Trigonal Nb4Mo2Co7 from first principles

The starting structure is that of Nb6Co7 (R-3m), with 1/3 of the Nb replaced by Mo in one ordered arrangement.

VASP relaxed the cell in PBEsol, with PBE PAW potentials (Co, Nb_sv, Mo_sv), a 450 eV cutoff, Gaussian smearing of 0.1 eV. That geometry also served for r2SCAN (VASP). A copy was also relaxed with the machine-learned potential MACE-MPA-0.

Computing times, on virtual CPUs of a shared AMD EPYC server
Method | k-points | One run
PBEsol (VASP) | 8×8×8 | not given
r2SCAN (VASP) | 8×8×8 | not given
MACE-MPA-0 | n/a | under 1 s on 1 CPU
PBEsol+DMFT (w2dynamics) | 8×8×8 | 48 min on 16 CPUs
One run is the wall time to compute the 13-atom cell from scratch, at fixed geometry with those k-points, plus any analysis of its bands, orbitals and charges, which differs between methods. DMFT's k-points and times are for primitive cells, which can have fewer atoms, and one run covers its bands and all the iterations of its loop.

The spins were started parallel, and another order may lie lower. The k-mesh alone can make changes of about 3% in the density of states, so its trend here is hardly resolved.

The crystal is trigonal (R3m). Its primitive cell in POSCAR format:
Nb4Mo2Co7
1.0
2.3833 -4.1279 0
2.3833 4.1279 0
-2.3833 -1.376 8.4977
Co Nb Mo
7 4 2
Direct
0.0004 0.0009 0.0013
0.4087 0.3173 0.2259
0.9086 0.3173 0.2259
0.9086 0.8172 0.2259
0.5927 0.6828 0.7729
0.0901 0.6828 0.7729
0.0901 0.1801 0.7729
0.8353 0.6706 0.5059
0.1669 0.3338 0.5007
0.344 0.6881 0.0321
0.4506 0.9012 0.3518
0.6532 0.3064 0.9596
0.5507 0.1014 0.6521

At 0 K, MACE-MPA-0 finds no imaginary vibration in a supercell of 52 atoms.

Method | Formation energy (eV/atom) | Spin moment per atom (μB) | Volume per atom (Å³) | Bulk modulus (GPa)
PBEsol | −0.165 | 0.08 | 12.86 | n/a
MACE-MPA-0 | −0.124 | n/a | 13.47 | 208
r2SCAN | n/a | 0.66 | n/a | n/a

It has no band gap in PBEsol, and the states at the Fermi level are mainly Co d. Dynamical mean-field theory (PBEsol+DMFT in w2dynamics; U = 7.3 eV and J = 0.88 eV on Co d; U = 3.2 eV and J = 0.53 eV on Mo d; U = 3 eV and J = 0.48 eV on Nb d) describes the paramagnet at 600 K. Such results depend on U and J. The paramagnet is a Fermi liquid. It has a mass enhancement of 1.4 and no large unscreened d moment.